Relaxed structures: Sb2SeTe2

One point defect at a time was put into strained Sb2SeTe2: Se vacancy; Te-on-Se antisite; Se interstitial. The perfect cell has 35 atoms. Its lattice was held, and the atoms relaxed.

Sb2SeTe2 (R-3m), under +2% of biaxial strain in the (0001) plane, relaxed in PBE+D3(BJ) (VASP):
{"group": "R-3m", "cell": {"a": 4.272, "c": 28.664}, "sites": [["Sb", "6c", 0, 0, 0.1066], ["Se", "3b", 0, 0, 0.5], ["Te", "6c", 0, 0, 0.2862]]}

A neutral Se vacancy in Sb2SeTe2 (R-3m), under +2% of biaxial strain in the (0001) plane, 35-atom cell, relaxed in PBE+D3(BJ) (VASP):
{"group": "R-3", "cell": {"a": 11.302, "c": 28.664}, "sites": [["Sb", "6c", 0, 0, 0.106], ["Sb", "18f", 0.0465, 0.2319, 0.5579], ["Sb", "18f", 0.0485, 0.238, 0.7737], ["Se", "18f", 0.0456, 0.2354, 0.1666], ["Te", "6c", 0, 0, 0.2861], ["Te", "18f", 0.0433, 0.2397, 0.9522], ["Te", "18f", 0.0472, 0.2354, 0.3816]]}

A neutral Te-on-Se antisite in Sb2SeTe2 (R-3m), under +2% of biaxial strain in the (0001) plane, 35-atom cell, relaxed in PBE+D3(BJ) (VASP):
{"group": "R-3", "cell": {"a": 11.302, "c": 28.664}, "sites": [["Sb", "6c", 0, 0, 0.1059], ["Sb", "18f", 0.0455, 0.2376, 0.7734], ["Sb", "18f", 0.0491, 0.2449, 0.5622], ["Se", "18f", 0.0479, 0.2391, 0.1667], ["Te", "3b", 0, 0, 0.5], ["Te", "6c", 0, 0, 0.286], ["Te", "18f", 0.048, 0.2386, 0.3799], ["Te", "18f", 0.0556, 0.2382, 0.9543]]}

A neutral Se interstitial in Sb2SeTe2 (R-3m), under +2% of biaxial strain in the (0001) plane, 35-atom cell, relaxed in PBE+D3(BJ) (VASP):
36
Lattice="8.5439 -7.3992 0 -2.136 -11.0988 0 2.136 -6.166 -9.5547" pbc="T T T"
Te 2.213 -18.506 -8.273
Te 8.517 -22.103 -8.181
Te 8.491 -14.78 -8.246
Te 2.093 -11.068 -8.246
Te 6.426 -11.119 -8.198
Te 6.317 -18.622 -8.017
Te 4.127 -14.722 -8.01
Sb 4.264 -9.861 -6.553
Sb 2.144 -6.156 -6.627
Sb 8.517 -17.225 -6.522
Sb 6.398 -13.561 -6.471
Sb 6.368 -21.049 -6.411
Sb 4.204 -17.289 -6.412
Sb 2.068 -13.427 -6.416
Se 2.173 -8.629 -4.88
Se 6.409 -16.028 -4.782
Se 2.097 -15.904 -4.844
Se 8.733 -12.495 -4.838
Se 4.258 -12.244 -4.75
Se -0.081 -12.229 -4.725
Se 6.297 -8.69 -4.715
Sb 6.664 -11.242 -3.194
Sb 0.115 -7.473 -3.158
Sb 4.272 -7.16 -3.219
Sb 6.338 -18.476 -3.059
Sb 4.301 -14.73 -3.089
Sb 2.012 -11.022 -3.076
Sb 2.198 -3.604 -3.054
Te 4.214 -17.197 -1.371
Te 6.576 -13.733 -1.444
Te 2.165 -13.513 -1.357
Te -0.118 -9.878 -1.352
Te 2.117 -6.072 -1.391
Te 0.061 -2.459 -1.39
Te 3.532 -9.182 -1.239
Se 5.171 -11.134 -1.032
